Relaxed structures: NbAu2

In NbAu2, one Au atom in 18 was replaced by Fe, Sb or Pb. All runs used one cell of 27 atoms, in which the atoms and the lattice relaxed.

Fe substituting for Au in NbAu2 (P6/mmm), 1 in 18, spin-polarized, relaxed in r2SCAN:
{"group": "P-62m", "cell": {"a": 8.051, "c": 8.207}, "sites": [["Au", "2c", "1/3", "2/3", 0], ["Au", "2e", 0, 0, 0.3239], ["Au", "3f", 0, 0.3241, 0], ["Au", "4h", "1/3", "2/3", 0.3335], ["Au", "6i", 0, 0.3331, 0.3334], ["Fe", "1a", 0, 0, 0], ["Nb", "3g", 0, 0.6674, 0.5], ["Nb", "6i", 0, 0.6668, 0.1639]]}

Fe substituting for Au in NbAu2 (P6/mmm), 1 in 18, spin-polarized, relaxed in PBEsol:
{"group": "P-62m", "cell": {"a": 7.962, "c": 8.175}, "sites": [["Au", "2c", "1/3", "2/3", 0], ["Au", "2e", 0, 0, 0.3277], ["Au", "3f", 0, 0.325, 0], ["Au", "4h", "1/3", "2/3", 0.3333], ["Au", "6i", 0, 0.3339, 0.3335], ["Fe", "1a", 0, 0, 0], ["Nb", "3g", 0, 0.6687, 0.5], ["Nb", "6i", 0, 0.6728, 0.1629]]}

Fe substituting for Au in NbAu2 (P6/mmm), 1 in 18, spin-polarized, relaxed in HSE06:
{"group": "P-62m", "cell": {"a": 8.053, "c": 8.166}, "sites": [["Au", "2c", "1/3", "2/3", 0], ["Au", "2e", 0, 0, 0.3244], ["Au", "3f", 0, 0.3249, 0], ["Au", "4h", "1/3", "2/3", 0.3336], ["Au", "6i", 0, 0.3327, 0.3334], ["Fe", "1a", 0, 0, 0], ["Nb", "3g", 0, 0.6669, 0.5], ["Nb", "6i", 0, 0.6655, 0.1645]]}

Sb substituting for Au in NbAu2 (P6/mmm), 1 in 18, relaxed in r2SCAN:
{"group": "P-62m", "cell": {"a": 8.08, "c": 8.345}, "sites": [["Au", "2c", "1/3", "2/3", 0], ["Au", "2e", 0, 0, 0.3322], ["Au", "3f", 0, 0.338, 0], ["Au", "4h", "1/3", "2/3", 0.3335], ["Au", "6i", 0, 0.3336, 0.3334], ["Nb", "3g", 0, 0.6671, 0.5], ["Nb", "6i", 0, 0.6637, 0.1733], ["Sb", "1a", 0, 0, 0]]}

Sb substituting for Au in NbAu2 (P6/mmm), 1 in 18, relaxed in PBEsol:
{"group": "P-62m", "cell": {"a": 8.015, "c": 8.286}, "sites": [["Au", "2c", "1/3", "2/3", 0], ["Au", "2e", 0, 0, 0.3326], ["Au", "3f", 0, 0.3372, 0], ["Au", "4h", "1/3", "2/3", 0.3335], ["Au", "6i", 0, 0.3334, 0.3335], ["Nb", "3g", 0, 0.6668, 0.5], ["Nb", "6i", 0, 0.6629, 0.1729], ["Sb", "1a", 0, 0, 0]]}

Sb substituting for Au in NbAu2 (P6/mmm), 1 in 18, relaxed in HSE06:
{"group": "P-62m", "cell": {"a": 8.069, "c": 8.307}, "sites": [["Au", "2c", "1/3", "2/3", 0], ["Au", "2e", 0, 0, 0.3317], ["Au", "3f", 0, 0.3371, 0], ["Au", "4h", "1/3", "2/3", 0.3334], ["Au", "6i", 0, 0.3337, "1/3"], ["Nb", "3g", 0, 0.6669, 0.5], ["Nb", "6i", 0, 0.664, 0.1737], ["Sb", "1a", 0, 0, 0]]}

Pb substituting for Au in NbAu2 (P6/mmm), 1 in 18, relaxed in r2SCAN:
{"group": "P-62m", "cell": {"a": 8.097, "c": 8.343}, "sites": [["Au", "2c", "1/3", "2/3", 0], ["Au", "2e", 0, 0, 0.3358], ["Au", "3f", 0, 0.3384, 0], ["Au", "4h", "1/3", "2/3", 0.3337], ["Au", "6i", 0, 0.3325, 0.3332], ["Nb", "3g", 0, 0.6654, 0.5], ["Nb", "6i", 0, 0.6588, 0.1735], ["Pb", "1a", 0, 0, 0]]}

Pb substituting for Au in NbAu2 (P6/mmm), 1 in 18, relaxed in PBEsol:
{"group": "P-62m", "cell": {"a": 8.03, "c": 8.286}, "sites": [["Au", "2c", "1/3", "2/3", 0], ["Au", "2e", 0, 0, 0.336], ["Au", "3f", 0, 0.3383, 0], ["Au", "4h", "1/3", "2/3", 0.3337], ["Au", "6i", 0, 0.3325, 0.3332], ["Nb", "3g", 0, 0.6655, 0.5], ["Nb", "6i", 0, 0.6589, 0.1732], ["Pb", "1a", 0, 0, 0]]}

Pb substituting for Au in NbAu2 (P6/mmm), 1 in 18, relaxed in HSE06:
{"group": "P-62m", "cell": {"a": 8.09, "c": 8.295}, "sites": [["Au", "2c", "1/3", "2/3", 0], ["Au", "2e", 0, 0, 0.3355], ["Au", "3f", 0, 0.3375, 0], ["Au", "4h", "1/3", "2/3", 0.3336], ["Au", "6i", 0, 0.3326, 0.3332], ["Nb", "3g", 0, 0.665, 0.5], ["Nb", "6i", 0, 0.6589, 0.1734], ["Pb", "1a", 0, 0, 0]]}
